Relaxed structures: ZnGeN2

Films of ZnGeN2 with (11-20) faces were cut to different thicknesses. Each has the bulk's composition, and bare surfaces. Indices refer to the conventional cell of the ordered crystal (R3m). The in-plane lattice was held at the bulk's, and all atoms relaxed.

The (11-20) surface of ZnGeN2 (R3m), 4.8 Å film, relaxed in PBE (Quantum ESPRESSO):
12
Lattice="5.6364 0.0004 0 -1.8406 5.2659 0 0 0 16.2237" pbc="T T F"
N -0.765 4.59 6.287
Ge 2.608 0.106 6.647
N 2.852 1.905 6.582
Zn 4.65 2.713 6.667
N 0.163 1.951 8.112
Ge 1.885 2.566 8.112
N 1.936 4.518 8.112
Zn -1.769 5.252 8.112
Ge 2.608 0.106 9.577
N 2.852 1.905 9.642
Zn 4.65 2.713 9.556
N -0.765 4.59 9.937

The (11-20) surface of ZnGeN2 (R3m), 6.4 Å film, relaxed in PBE (Quantum ESPRESSO):
16
Lattice="5.6364 0.0004 0 -1.8406 5.2659 0 0 0 17.8355" pbc="T T F"
N -0.781 4.617 6.23
Ge 2.585 0.083 6.714
N 2.882 1.884 6.689
Zn 4.652 2.763 6.716
Zn -1.771 5.254 8.019
N 0.136 1.969 8.127
Ge 1.843 2.587 8.058
N 1.899 4.541 8.067
N -0.784 4.602 9.709
N 2.82 1.908 9.768
Zn -0.851 2.621 9.817
Ge 0.923 5.22 9.778
Zn 5.572 0.13 11.12
Ge 1.665 2.716 11.121
N 1.962 4.517 11.147
N 0.139 1.984 11.605

The (11-20) surface of ZnGeN2 (R3m), 8.1 Å film, relaxed in PBE (Quantum ESPRESSO):
20
Lattice="5.6364 0.0004 0 -1.8406 5.2659 0 0 0 19.4473" pbc="T T F"
N -0.779 4.627 6.218
Ge 2.573 0.112 6.702
N 2.87 1.904 6.678
Zn 4.644 2.769 6.672
N 0.13 1.969 8.058
Ge 1.841 2.574 8.091
N 1.895 4.543 8.124
Zn -1.767 5.261 8.053
N 2.779 1.935 9.724
Zn -0.834 2.594 9.724
N -0.799 4.609 9.724
Ge 0.913 5.221 9.724
N 1.895 4.543 11.323
N 0.13 1.969 11.389
Ge 1.841 2.574 11.356
Zn -1.767 5.261 11.394
Ge 2.573 0.112 12.746
N 2.87 1.904 12.77
Zn 4.644 2.769 12.775
N -0.779 4.627 13.23

The (11-20) surface of ZnGeN2 (R3m), 9.7 Å film, relaxed in PBE (Quantum ESPRESSO):
24
Lattice="5.6364 0.0004 0 -1.8406 5.2659 0 0 0 21.0592" pbc="T T F"
N -0.774 4.638 6.192
Ge 2.571 0.111 6.715
N 2.881 1.905 6.718
Zn 4.649 2.788 6.679
Zn 0.06 0.007 8.021
N 0.126 1.978 8.067
Ge 1.833 2.585 8.099
N 1.889 4.549 8.124
Zn -0.835 2.607 9.742
N -0.812 4.611 9.662
Ge 0.897 5.207 9.74
N 2.785 1.928 9.768
Ge 1.817 2.574 11.319
N 1.865 4.561 11.291
Zn -1.756 5.239 11.317
N 0.109 1.978 11.397
N 2.809 1.916 12.935
Zn -0.861 2.64 13.038
N -0.794 4.611 12.992
Ge 0.913 5.218 12.96
Ge 1.65 2.744 14.344
N 1.961 4.538 14.341
Zn 5.569 0.155 14.38
N 0.146 2.005 14.867
